Relaxed structures: B5P2As2Sb

In B5P2As2Sb, one As atom in 6 (site 2 of 2) was replaced by Si or Bi. All runs used one cell of 30 atoms, in which the atoms and the lattice relaxed.

B5P2As2Sb (R3m), relaxed in r2SCAN (VASP):
{"group": "R3m", "cell": {"a": 3.385, "c": 41.528}, "sites": [["As", "3a", 0, 0, 0.1466], ["As", "3a", 0, 0, 0.3509], ["B", "3a", 0, 0, 0.0007], ["B", "3a", 0, 0, 0.1956], ["B", "3a", 0, 0, 0.4011], ["B", "3a", 0, 0, 0.6056], ["B", "3a", 0, 0, 0.7963], ["P", "3a", 0, 0, 0.7493], ["P", "3a", 0, 0, 0.9536], ["Sb", "3a", 0, 0, 0.5503]]}

B5P2As2Sb (R3m), relaxed in PBEsol (VASP):
{"group": "R3m", "cell": {"a": 3.375, "c": 41.426}, "sites": [["As", "3a", 0, 0, 0.6491], ["As", "3a", 0, 0, 0.8535], ["B", "3a", 0, 0, 0.2038], ["B", "3a", 0, 0, 0.3943], ["B", "3a", 0, 0, 0.5989], ["B", "3a", 0, 0, 0.8044], ["B", "3a", 0, 0, 0.9993], ["P", "3a", 0, 0, 0.0464], ["P", "3a", 0, 0, 0.2508], ["Sb", "3a", 0, 0, 0.4495]]}

B5P2As2Sb (R3m), relaxed in OFR2 (VASP):
{"group": "R3m", "cell": {"a": 3.388, "c": 41.569}, "sites": [["As", "3a", 0, 0, 0.6491], ["As", "3a", 0, 0, 0.8534], ["B", "3a", 0, 0, 0.2037], ["B", "3a", 0, 0, 0.3944], ["B", "3a", 0, 0, 0.5989], ["B", "3a", 0, 0, 0.8043], ["B", "3a", 0, 0, 0.9993], ["P", "3a", 0, 0, 0.0464], ["P", "3a", 0, 0, 0.2507], ["Sb", "3a", 0, 0, 0.4496]]}

Si substituting for As (site 2 of 2) in B5P2As2Sb (R3m), 1 in 6, relaxed in r2SCAN (VASP):
30
Lattice="0.0006 -5.841 -0.0001 -5.0587 -2.9199 0.0001 1.687 -0.974 -13.8559" pbc="T T T"
P -1.685 -6.814 -11.955
P -3.372 -3.894 -11.955
P 0.001 -3.895 -11.955
B -3.371 -7.788 -11.341
B -1.686 -4.867 -11.342
B 0.001 -1.948 -11.341
Sb -3.372 -7.788 -9.042
Sb -1.684 -4.868 -9.044
Sb 0.001 -1.946 -9.042
B -3.372 -5.84 -8.11
B -0.001 -5.84 -8.108
B -1.687 -2.92 -8.11
As -3.371 -5.84 -6.076
As 0 -5.841 -6.075
As -1.686 -2.922 -6.076
B -1.686 -6.817 -5.37
B -3.374 -3.892 -5.37
B 0.003 -3.893 -5.37
P -1.685 -6.805 -3.412
P -3.364 -3.899 -3.412
P -0.008 -3.899 -3.412
B -3.372 -7.788 -2.809
B -1.686 -4.867 -2.788
B 0 -1.947 -2.809
As -3.372 -7.788 -0.723
Si -1.686 -4.867 -0.738
As 0 -1.947 -0.723
B -3.349 -5.827 -0.051
B -0.022 -5.828 -0.052
B -1.686 -2.947 -0.051

Si substituting for As (site 2 of 2) in B5P2As2Sb (R3m), 1 in 6, relaxed in PBEsol (VASP):
30
Lattice="0.0006 -5.8232 -0.0001 -5.0434 -2.911 0.0001 1.6819 -0.971 -13.8218" pbc="T T T"
P -1.679 -6.794 -11.925
P -3.362 -3.882 -11.925
P 0.001 -3.883 -11.925
B -3.361 -7.764 -11.316
B -1.681 -4.852 -11.317
B 0.001 -1.942 -11.316
Sb -3.362 -7.765 -9.03
Sb -1.679 -4.853 -9.032
Sb 0.001 -1.94 -9.03
B -3.362 -5.822 -8.089
B -0.001 -5.822 -8.086
B -1.682 -2.912 -8.089
As -3.36 -5.822 -6.058
As 0 -5.823 -6.056
As -1.68 -2.913 -6.058
B -1.681 -6.796 -5.353
B -3.364 -3.881 -5.353
B 0.003 -3.881 -5.353
P -1.68 -6.784 -3.399
P -3.353 -3.887 -3.399
P -0.008 -3.887 -3.399
B -3.361 -7.764 -2.803
B -1.68 -4.853 -2.785
B 0 -1.941 -2.803
As -3.361 -7.764 -0.721
Si -1.681 -4.853 -0.735
As 0 -1.941 -0.721
B -3.34 -5.811 -0.051
B -0.021 -5.811 -0.051
B -1.681 -2.936 -0.051

Si substituting for As (site 2 of 2) in B5P2As2Sb (R3m), 1 in 6, relaxed in OFR2 (VASP):
30
Lattice="0.0006 -5.8466 -0.0001 -5.0636 -2.9227 0.0001 1.6886 -0.9749 -13.8717" pbc="T T T"
P -1.687 -6.821 -11.967
P -3.375 -3.898 -11.967
P 0.001 -3.898 -11.967
B -3.374 -7.795 -11.352
B -1.687 -4.872 -11.353
B 0.001 -1.95 -11.352
Sb -3.376 -7.796 -9.056
Sb -1.686 -4.873 -9.058
Sb 0.001 -1.948 -9.056
B -3.376 -5.845 -8.121
B -0.001 -5.846 -8.118
B -1.689 -2.923 -8.121
As -3.374 -5.846 -6.083
As 0 -5.846 -6.081
As -1.687 -2.924 -6.083
B -1.688 -6.823 -5.376
B -3.378 -3.896 -5.376
B 0.002 -3.896 -5.376
P -1.687 -6.812 -3.415
P -3.367 -3.902 -3.414
P -0.007 -3.902 -3.415
B -3.375 -7.795 -2.811
B -1.687 -4.872 -2.786
B 0 -1.949 -2.811
As -3.375 -7.795 -0.723
Si -1.687 -4.872 -0.738
As 0.001 -1.949 -0.723
B -3.348 -5.831 -0.054
B -0.025 -5.832 -0.054
B -1.687 -2.954 -0.054

Bi substituting for As (site 2 of 2) in B5P2As2Sb (R3m), 1 in 6, relaxed in r2SCAN (VASP):
30
Lattice="0.0001 -5.918 0.0001 -5.1252 -2.9589 -0.0001 1.7081 -0.9862 -13.9713" pbc="T T T"
B -1.856 -6.99 -13.927
B -3.27 -4.03 -13.927
B 0 -3.775 -13.927
P -1.736 -6.92 -11.985
P -3.39 -3.961 -11.985
P 0 -3.913 -11.985
B -3.424 -7.894 -11.374
B -1.702 -4.936 -11.378
B 0 -1.965 -11.374
Sb -3.424 -7.895 -9.076
Sb -1.701 -4.936 -9.085
Sb 0 -1.964 -9.076
B -3.414 -5.916 -8.213
B -0.003 -5.916 -8.192
B -1.709 -2.962 -8.213
As -3.412 -5.915 -6.169
As -0.005 -5.915 -6.158
As -1.709 -2.964 -6.169
B -1.709 -6.92 -5.468
B -3.43 -3.938 -5.468
B 0.013 -3.936 -5.468
P -1.709 -6.909 -3.515
P -3.419 -3.944 -3.515
P 0.004 -3.942 -3.515
B -1.708 -4.932 -3.021
B -3.417 -7.891 -2.85
B 0 -1.973 -2.85
As -3.417 -7.891 -0.715
Bi -1.708 -4.932 -0.73
As 0 -1.972 -0.715

Bi substituting for As (site 2 of 2) in B5P2As2Sb (R3m), 1 in 6, relaxed in PBEsol (VASP):
30
Lattice="0.0001 -5.8987 0.0001 -5.1084 -2.9493 -0.0001 1.7025 -0.9829 -13.9318" pbc="T T T"
B -1.85 -6.967 -13.887
B -3.26 -4.016 -13.887
B 0 -3.763 -13.887
P -1.73 -6.897 -11.949
P -3.38 -3.947 -11.949
P 0 -3.901 -11.949
B -1.694 -4.92 -11.351
B -3.414 -7.869 -11.346
B 0 -1.956 -11.346
Sb -3.414 -7.869 -9.058
Sb -1.695 -4.92 -9.068
Sb 0 -1.957 -9.058
B -3.402 -5.896 -8.189
B -0.004 -5.896 -8.166
B -1.703 -2.953 -8.189
As -3.4 -5.895 -6.148
As -0.005 -5.895 -6.136
As -1.703 -2.955 -6.148
B -1.704 -6.898 -5.45
B -3.418 -3.925 -5.45
B 0.013 -3.923 -5.45
P -1.704 -6.888 -3.5
P -3.41 -3.93 -3.5
P 0.005 -3.928 -3.5
B -1.702 -4.916 -3.014
B -3.406 -7.865 -2.842
B 0 -1.966 -2.842
As -3.406 -7.865 -0.717
Bi -1.703 -4.916 -0.728
As 0 -1.966 -0.717

Bi substituting for As (site 2 of 2) in B5P2As2Sb (R3m), 1 in 6, relaxed in OFR2 (VASP):
30
Lattice="0.0001 -5.9228 0.0001 -5.1294 -2.9614 -0.0001 1.7094 -0.9869 -13.9816" pbc="T T T"
B -1.856 -6.994 -13.939
B -3.274 -4.032 -13.939
B 0 -3.78 -13.939
P -1.737 -6.926 -11.992
P -3.393 -3.964 -11.992
P 0 -3.917 -11.992
B -3.427 -7.901 -11.38
B -1.703 -4.94 -11.385
B 0 -1.966 -11.38
Sb -3.427 -7.901 -9.086
Sb -1.702 -4.94 -9.095
Sb 0 -1.965 -9.086
B -3.417 -5.921 -8.222
B -0.004 -5.921 -8.2
B -1.71 -2.965 -8.222
As -3.415 -5.92 -6.173
As -0.005 -5.92 -6.162
As -1.71 -2.967 -6.173
B -1.711 -6.926 -5.473
B -3.433 -3.941 -5.473
B 0.014 -3.939 -5.473
P -1.711 -6.916 -3.515
P -3.423 -3.947 -3.515
P 0.004 -3.945 -3.515
B -1.71 -4.936 -3.02
B -3.42 -7.897 -2.851
B 0 -1.974 -2.851
As -3.42 -7.897 -0.718
Bi -1.71 -4.936 -0.73
As 0 -1.974 -0.718
